Computed properties of V2WO8 (Cm)

The starting structure is a calculated one from the Alexandria database (agm002176042).

Our DFT code relaxed the cell in r2SCAN, with our DFT code's soft PAW datasets, plane waves to 500 eV, Gaussian smearing of 0.02 eV. That geometry also served for the hybrid HSE06 (our DFT code). A copy was also relaxed with PBEsol (our DFT code).

Computing times, on virtual CPUs of a shared AMD EPYC server
Method | k-points | One run
r2SCAN (our DFT code) | 7×6×7 | 2 min on 1 CPU
PBEsol (our DFT code) | 7×6×7 | 85 s on 1 CPU
LAK (VASP) | 7×6×7 | not given
MS-PBEl (VASP) | 7×6×7 | not given
HSE06 (our DFT code) | 4×3×4 | 85 s on 1 CPU
r2SCAN0 (our DFT code) | 4×3×4 | 2.5 min on 1 CPU
HSE06+BSE (VASP) | 7×7×7 | not given
One run is the wall time to compute the 11-atom cell from scratch, at fixed geometry with those k-points, plus any analysis of its bands, orbitals and charges, which differs between methods. The time of a method with +BSE in its name includes its semilocal bands and screening, but not the run whose gap it borrows.

Spin-orbit coupling is left out of the properties listed below, though the crystal holds W.

The crystal is monoclinic (Cm). Its primitive cell in POSCAR format:
V2WO8
1.0
0 3.6645 0
-0.0084 0 4.1072
9.4838 -1.8322 -0.0006
O V W
8 2 1
Direct
0.0011 0.6064 0.0022
0.0912 0.0884 0.1825
0.1902 0.5958 0.3804
0.2888 0.0928 0.5777
0.378 0.5813 0.7561
0.4811 0.0861 0.9621
0.6899 0.1054 0.3797
0.8985 0.1026 0.7971
0.0004 0.9906 0.0008
0.3796 0.1972 0.7592
0.1903 0.0158 0.3807

Property | Method and value
Band gap (eV) | r2SCAN gives 1.62, HSE06 gives 2.67, PBEsol gives 1.14
Formation energy (eV/atom) | r2SCAN gives −2.394, PBEsol gives −2.266
Volume per atom (Å³) | r2SCAN gives 12.98, PBEsol gives 12.80
Mean static permittivity | PBEsol gives 58.8

In r2SCAN the gap is indirect; the valence edge is mainly O p; the conduction edge is mainly V d and W d. In VASP, PBEsol gives a band gap of 1.00 eV (while in our DFT code it gives 1.14 eV). r2SCAN0 typically makes a semiconductor's gap 0.7 eV too wide. The hybrid r2SCAN0 in our DFT code disagrees on the band gap, giving 3.69 eV. Excitons were added by the Bethe-Salpeter equation (HSE06+BSE, in VASP), on r2SCAN bands moved rigidly to the gap of HSE06. In tests, such excitons' binding energies lay 10 to 90% above those of published calculations. The ions are held still. In a polar crystal their screening weakens the real binding, at times severalfold if it is well under 1 eV. In HSE06+BSE, the lowest direct exciton's binding energy is 0.64 eV. The binding energy counts from the smallest direct gap, and that exciton is dark or weak.

At 0 K, r2SCAN finds no imaginary vibration at the zone centre.